Relaxed structures: ZrO2

Biaxial strain was applied to ZrO2 in the (001) plane. Positive strain is tensile. The atoms and the rest of the lattice relaxed, so that the only stress is the imposed one.

ZrO2 (P42/nmc), -2.4% biaxial strain in the (001) plane, relaxed in PBEsol (VASP):
{"group": "P4_2/nmc", "origin": 2, "cell": {"a": 3.501, "c": 5.237}, "sites": [["O", "4d", 0.25, 0.25, 0.045], ["Zr", "2b", 0.25, 0.75, 0.75]]}

ZrO2 (P42/nmc), -1.2% biaxial strain in the (001) plane, relaxed in PBEsol (VASP):
{"group": "P4_2/nmc", "origin": 2, "cell": {"a": 3.544, "c": 5.205}, "sites": [["O", "4d", 0.25, 0.25, 0.0461], ["Zr", "2b", 0.25, 0.75, 0.75]]}

ZrO2 (P42/nmc), +2.4% biaxial strain in the (001) plane, other dimensions held, relaxed in PBEsol (VASP):
{"group": "P4_2/nmc", "origin": 2, "cell": {"a": 3.673, "c": 5.176}, "sites": [["O", "4d", 0.25, 0.25, 0.0547], ["Zr", "2b", 0.25, 0.75, 0.75]]}
